Relaxed structures: LaCu2

Films of LaCu2 with (10-11) faces were cut to different thicknesses. Each has the bulk's composition, and bare surfaces. The in-plane lattice was held at the bulk's, and all atoms relaxed.

The (10-11) surface of LaCu2 (P6/mmm), 10.5 Å film, relaxed in PBEsol (GPAW):
12
Lattice="5.6954 0.0003 0 -1.614 3.972 0 0 0 21.776" pbc="T T F"
La 2.999 1.219 6.894
Cu 0.293 2.433 7.386
Cu 0.109 0.044 7.755
Cu 2.129 3.179 8.87
Cu 1.913 0.777 9.622
La 4.858 1.974 9.994
La 1.783 3.038 11.782
Cu 0.646 0.262 12.154
Cu 4.512 1.833 12.906
Cu 2.45 0.995 14.021
Cu 0.652 2.579 14.39
La 3.641 3.794 14.882

The (10-11) surface of LaCu2 (P6/mmm), 13.2 Å film, relaxed in PBEsol (GPAW):
15
Lattice="5.6954 0.0003 0 -1.614 3.972 0 0 0 24.4088" pbc="T T F"
Cu -0.375 2.161 6.688
La 2.42 0.983 6.979
Cu 3.669 3.805 7.329
Cu 2.018 3.134 9.039
La -0.778 1.998 9.56
Cu 2.072 0.842 9.985
Cu 0.477 0.194 11.779
La 1.706 3.007 12.204
Cu 4.549 1.848 12.63
Cu 2.954 1.2 14.424
La 0.109 0.044 14.849
Cu 1.394 2.88 15.37
Cu -0.257 2.209 17.08
La 2.606 1.059 17.429
Cu 3.787 3.853 17.721
